PbGeF4 (Pmn21)

PbGeF4 was modelled from CdGeF4 (Pmn21; itself made from CdF2 by substitution) by replacing Cd by Pb.

How was it computed?
Structure relaxed by PBEsol in the program GPAW. Also run on that structure: the hybrid HSE06@PBE (GPAW). Relaxed separately: the machine-learned potential PET-MAD-S 1.6.

Computing times, on virtual CPUs of a shared server
Method | k-points | One run
PBEsol (GPAW) | 8×5×4 | 5.2 min on 2 CPUs
HSE06@PBE (GPAW) | 4×3×2 | 4.4 min on 2 CPUs
PET-MAD-S 1.6 | n/a | 1.1 s on 1 CPU
One run is the wall time to compute the 12-atom cell from scratch, at fixed geometry with those k-points, plus any analysis of its bands, orbitals and charges, which differs between methods.

An atom moved by 1.2 Å as the cell relaxed, so its bonds may not be those that it was built with. A machine-learned potential finds that this structure, once disturbed, distorts and gains at least 25 meV per atom. Spin-orbit coupling is left out of the properties listed below, though the crystal holds Pb. In PBEsol, the conduction edge lies off the points of symmetry and was only roughly located, which at times puts the electron mass 10% or more off. In PBEsol, the valence edge lies off the points of symmetry and was only roughly located, which at times puts the hole mass 10% or more off.

Where are the atoms?
The crystal is orthorhombic, Pmn21 (No. 31), with a = 3.954 Å, b = 5.826 Å, c = 7.823 Å. Its sites are F 2a (0, 0.786, 0.003), 2a (0, 0.472, 0.508), 2a (0, 0.915, 0.654), 2a (0, 0.289, 0.884); Ge 2a (0, 0.470, 0.086); Pb 2a (0, 0.024, 0.365). Ge has 4 F at 1.90 to 2.10 Å; Pb has 8 F at 2.35 to 2.84 Å.

What does the calculation predict?
Band gap (eV): PBEsol gives 3.64, HSE06@PBE gives 4.95
Formation energy (eV/atom): PBEsol gives −2.165, PET-MAD-S 1.6 gives −2.361
Volume per atom (Å³): PBEsol gives 15.02, PET-MAD-S 1.6 gives 15.69
Harmonic-mean electron mass (m_e): PBEsol gives 0.933
Harmonic-mean hole mass (m_e): PBEsol gives 1.96

In PBEsol the gap is indirect; the valence edge is mainly F p and Ge s; the conduction edge is mainly Pb p and F p.

What is known of its stability?
At 0 K, PET-MAD-S 1.6 finds it unstable, with imaginary vibration at the zone centre (down to 167i cm⁻¹).